Computed properties of HfTaGe4 (C2/m)

HfTaGe4 was modelled from NbMoGe4 (C2/m) by replacing Nb by Hf, then replacing Mo by Ta.

How was it computed?
We optimised the atoms and lattice with plane-wave r2SCAN, keeping the symmetry. For comparison we relaxed it with the hybrid HSE06, PBEsol and the machine-learned potential PET-OMat-S.

Computing times, on virtual CPUs of a shared AMD EPYC server
Method | k-points | One run
r2SCAN | 13×13×6 | 2.4 min on 1 CPU
PBEsol | 13×13×6 | 99 s on 1 CPU
r2SCAN+SOC | 13×13×6 | 83 s on 4 CPUs
HISS | 11×11×5 | 58 s on 8 CPUs
HSE06 | 11×11×5 | 53 s on 8 CPUs
PET-OMat-S | n/a | under 1 s on 1 CPU
One run is the wall time to compute the 6-atom cell from scratch, at fixed geometry with those k-points, plus any analysis of its bands, orbitals and charges, which differs between methods.

HSE06 tends to make a metal's bands too wide and its moments too large, so a GGA is often nearer to measurement. The density of states is a broadened average over interpolated bands, and can be 20% or more from the value at the Fermi level itself.

Where are the atoms?
The crystal is monoclinic (C2/m). Its primitive cell in extended XYZ format, in Å:
6
Lattice="4.6284 -1.7133 0.0117 4.6284 1.7133 0.0117 -2.5456 0 6.4288" pbc="T T T"
Ge 2.694 0 1.18
Ge 4.017 0 5.272
Ge 1.401 0 4.254
Ge 5.31 0 2.198
Hf 0 0 0
Ta -1.273 0 3.214

What does the calculation predict?
Formation energy (eV/atom): r2SCAN gives −0.182, HSE06 gives −0.235, PBEsol gives −0.312, PET-OMat-S gives −0.212
Volume per atom (Å³): r2SCAN gives 17.01, HSE06 gives 16.99, PBEsol gives 16.70, PET-OMat-S gives 17.39
Bulk modulus (GPa): PBEsol gives 136, PET-OMat-S gives 114
Density of states at E_F (states/eV per atom): r2SCAN gives 0.41, HSE06 gives 0.34, PBEsol gives 0.44
Shear modulus (GPa): PBEsol gives 95, PET-OMat-S gives 54
Debye temperature from elasticity (K): PBEsol gives 382, PET-OMat-S gives 292
Highest phonon at Γ (cm⁻¹): r2SCAN gives 196, HSE06 gives 199, PBEsol gives 200, PET-OMat-S gives 184

It has no band gap in r2SCAN, and the states at the Fermi level are mainly Ge p, Hf d and Ta d. It has none in HISS or HSE06 either.

What is known of its stability?
At 0 K, r2SCAN finds no imaginary vibration at the zone centre.